Monoclinic LiBi4Ta3O14 from first principles

LiBi4Ta3O14 was built from LiBi4Nb3O14 (C2/c) by replacing Nb by Ta.

r2SCAN: meta-GGA DFT (our DFT code), gave the structure
HSE06: hybrid DFT (VASP), at the r2SCAN geometry

Computing times, on virtual CPUs of a shared AMD EPYC server
Method | k-points | One run
r2SCAN (our DFT code) | 3×3×2 | 93 s on 2 CPUs
OFR2 (VASP) | 3×3×2 | not given
r2SCAN+D3(BJ) (our DFT code) | 3×3×2 | 40 s on 2 CPUs
HSE06 (VASP) | 2×2×1 | not given
CAM-B3LYP (our DFT code) | 2×2×1 | 91 s on 2 CPUs
One run is the wall time to compute the 44-atom cell from scratch, at fixed geometry with those k-points, plus any analysis of its bands, orbitals and charges, which differs between methods.

Spin-orbit coupling is left out of the properties listed below, though the crystal holds Bi. A static permittivity above about 25 can be sensitive to the pseudopotential for Ta. Programs then differ by 10 to 40%, and two that agree can share an error.

Property | r2SCAN | HSE06
Band gap (eV) | 3.70 | 4.45
Formation energy (eV/atom) | −2.301 | n/a
Volume per atom (Å³) | 13.57 | n/a
Mean static permittivity | 68.7 | n/a

In r2SCAN the valence edge is mainly O p; the conduction edge is mainly Ta d and Bi p. CAM-B3LYP typically makes a semiconductor's gap 2.5 eV too wide. The hybrid CAM-B3LYP in our DFT code disagrees on the band gap, giving 7.33 eV.

The measured band gap is 3.5 eV (Muktha et al., 2005; one of 2 reports), while HSE06 gives 4.45 eV. The measured static permittivity is 65.1 (Zhou et al., 2017; it may not be a mean over directions), while r2SCAN gives 68.7.

At 0 K, r2SCAN finds no imaginary vibration at the zone centre.

data_LiBi4Ta3O14
_symmetry_space_group_name_H-M 'C2/c'
_symmetry_Int_Tables_number 15
_cell_length_a 13.06
_cell_length_b 7.628
_cell_length_c 12.235
_cell_angle_alpha 90
_cell_angle_beta 101.59
_cell_angle_gamma 90
loop_
_atom_site_label
_atom_site_fract_x
_atom_site_fract_y
_atom_site_fract_z
Li1 0 0.465 0.25
O1 0.4964 0.3607 0.0858
O2 0.0178 0.4081 0.4106
O3 0.2108 0.0559 0.0874
O4 0.2989 0.1467 0.4116
O5 0.1113 0.0363 0.2703
O6 0.3931 0.1679 0.2219
O7 0.2048 0.3551 0.2191
Ta1 0.2495 0.1144 0.2418
Ta2 0 0.1401 0.75
Bi1 0.1174 0.3925 0.0089
Bi2 0.1159 0.1385 0.4779